Relaxed structures: VMnAl

In VMnAl, every Al atom was replaced by Zn, Ga, Cd or In. Each began in the structure of VMnAl, and the atoms and the lattice relaxed within its symmetry.

VMnAl (I4mm), relaxed in optB88-vdW (VASP):
{"group": "I4mm", "cell": {"a": 2.961, "c": 8.739}, "sites": [["Al", "2a", 0, 0, 0.3136], ["Mn", "2a", 0, 0, 0.6369], ["V", "2a", 0, 0, 0.0049]]}

VMnAl (I4mm), relaxed in SCAN+rVV10 (VASP):
{"group": "I4mm", "cell": {"a": 2.937, "c": 8.685}, "sites": [["Al", "2a", 0, 0, 0.3128], ["Mn", "2a", 0, 0, 0.6378], ["V", "2a", 0, 0, 0.0048]]}

VMnAl (I4mm), relaxed in LDA (CP2K):
{"group": "I4mm", "cell": {"a": 2.905, "c": 8.546}, "sites": [["Al", "2a", 0, 0, 0.3137], ["Mn", "2a", 0, 0, 0.6373], ["V", "2a", 0, 0, 0.0044]]}

VMnZn (I4mm), relaxed in PBEsol (our DFT code):
{"group": "I4mm", "cell": {"a": 2.956, "c": 8.407}, "sites": [["Mn", "2a", 0, 0, 0.6344], ["V", "2a", 0, 0, 0.0054], ["Zn", "2a", 0, 0, 0.3156]]}

VMnZn (I4mm), relaxed in optB88-vdW (VASP):
{"group": "I4mm", "cell": {"a": 2.985, "c": 8.561}, "sites": [["Mn", "2a", 0, 0, 0.633], ["V", "2a", 0, 0, 0.0068], ["Zn", "2a", 0, 0, 0.3156]]}

VMnZn (I4mm), relaxed in SCAN+rVV10 (VASP):
{"group": "I4mm", "cell": {"a": 2.955, "c": 8.428}, "sites": [["Mn", "2a", 0, 0, 0.6353], ["V", "2a", 0, 0, 0.0051], ["Zn", "2a", 0, 0, 0.315]]}

VMnZn (I4mm), relaxed in HSE06 (our DFT code):
{"group": "I4mm", "cell": {"a": 2.94, "c": 8.693}, "sites": [["Mn", "2a", 0, 0, 0.6312], ["V", "2a", 0, 0, 0.0097], ["Zn", "2a", 0, 0, 0.3145]]}

VMnGa (I4mm), relaxed in optB88-vdW (VASP):
{"group": "I4mm", "cell": {"a": 2.99, "c": 8.533}, "sites": [["Ga", "2a", 0, 0, 0.3155], ["Mn", "2a", 0, 0, 0.6378], ["V", "2a", 0, 0, 0.0022]]}

VMnGa (I4mm), relaxed in SCAN+rVV10 (VASP):
{"group": "I4mm", "cell": {"a": 2.954, "c": 8.469}, "sites": [["Ga", "2a", 0, 0, 0.3149], ["Mn", "2a", 0, 0, 0.6389], ["V", "2a", 0, 0, 0.0016]]}

VMnCd (I4mm), relaxed in PBEsol (our DFT code):
{"group": "I4mm", "cell": {"a": 2.989, "c": 9.567}, "sites": [["Cd", "2a", 0, 0, 0.3157], ["Mn", "2a", 0, 0, 0.6209], ["V", "2a", 0, 0, 0.0188]]}

VMnCd (I4mm), relaxed in optB88-vdW (VASP):
{"group": "I4mm", "cell": {"a": 3.018, "c": 9.788}, "sites": [["Cd", "2a", 0, 0, 0.3157], ["Mn", "2a", 0, 0, 0.6198], ["V", "2a", 0, 0, 0.0199]]}

VMnCd (I4mm), relaxed in SCAN+rVV10 (VASP):
{"group": "I4mm", "cell": {"a": 2.994, "c": 9.593}, "sites": [["Cd", "2a", 0, 0, 0.3158], ["Mn", "2a", 0, 0, 0.6222], ["V", "2a", 0, 0, 0.0174]]}

VMnCd (I4mm), relaxed in HSE06 (our DFT code):
{"group": "I4mm", "cell": {"a": 2.981, "c": 9.789}, "sites": [["Cd", "2a", 0, 0, 0.3155], ["Mn", "2a", 0, 0, 0.6205], ["V", "2a", 0, 0, 0.0194]]}

VMnIn (I4mm), relaxed in PBEsol (our DFT code):
{"group": "I4mm", "cell": {"a": 3.027, "c": 9.395}, "sites": [["In", "2a", 0, 0, 0.3155], ["Mn", "2a", 0, 0, 0.6274], ["V", "2a", 0, 0, 0.0124]]}

VMnIn (I4mm), relaxed in optB88-vdW (VASP):
{"group": "I4mm", "cell": {"a": 3.054, "c": 9.567}, "sites": [["In", "2a", 0, 0, 0.3156], ["Mn", "2a", 0, 0, 0.6266], ["V", "2a", 0, 0, 0.0133]]}

VMnIn (I4mm), relaxed in SCAN+rVV10 (VASP):
{"group": "I4mm", "cell": {"a": 3.026, "c": 9.427}, "sites": [["In", "2a", 0, 0, 0.3152], ["Mn", "2a", 0, 0, 0.6283], ["V", "2a", 0, 0, 0.0119]]}

VMnIn (I4mm), relaxed in HSE06 (our DFT code):
{"group": "I4mm", "cell": {"a": 3.013, "c": 9.584}, "sites": [["In", "2a", 0, 0, 0.3151], ["Mn", "2a", 0, 0, 0.628], ["V", "2a", 0, 0, 0.0124]]}

VMnIn (I4mm), relaxed in LDA (CP2K):
{"group": "I4mm", "cell": {"a": 2.996, "c": 9.358}, "sites": [["In", "2a", 0, 0, 0.3154], ["Mn", "2a", 0, 0, 0.6268], ["V", "2a", 0, 0, 0.0132]]}

VMnGa (I4mm), held on the lattice of VMnAl, relaxed in r2SCAN (our DFT code):
{"group": "I4mm", "cell": {"a": 2.943, "c": 8.735}, "sites": [["Ga", "2a", 0, 0, 0.3141], ["Mn", "2a", 0, 0, 0.6378], ["V", "2a", 0, 0, 0.0035]]}

VMnGa (I4mm), held on the lattice of VMnAl, relaxed in PBEsol (our DFT code):
{"group": "I4mm", "cell": {"a": 2.937, "c": 8.661}, "sites": [["Ga", "2a", 0, 0, 0.3145], ["Mn", "2a", 0, 0, 0.6377], ["V", "2a", 0, 0, 0.0032]]}

VMnGa (I4mm), held on the lattice of VMnAl, relaxed in optB88-vdW (VASP):
{"group": "I4mm", "cell": {"a": 2.961, "c": 8.739}, "sites": [["Ga", "2a", 0, 0, 0.3147], ["Mn", "2a", 0, 0, 0.6373], ["V", "2a", 0, 0, 0.0034]]}

VMnGa (I4mm), held on the lattice of VMnAl, relaxed in SCAN+rVV10 (VASP):
{"group": "I4mm", "cell": {"a": 2.937, "c": 8.684}, "sites": [["Ga", "2a", 0, 0, 0.3136], ["Mn", "2a", 0, 0, 0.6383], ["V", "2a", 0, 0, 0.0035]]}

VMnGa (I4mm), held on the lattice of VMnAl, relaxed in HSE06 (our DFT code):
{"group": "I4mm", "cell": {"a": 2.916, "c": 8.805}, "sites": [["Ga", "2a", 0, 0, 0.3137], ["Mn", "2a", 0, 0, 0.6366], ["V", "2a", 0, 0, 0.0051]]}
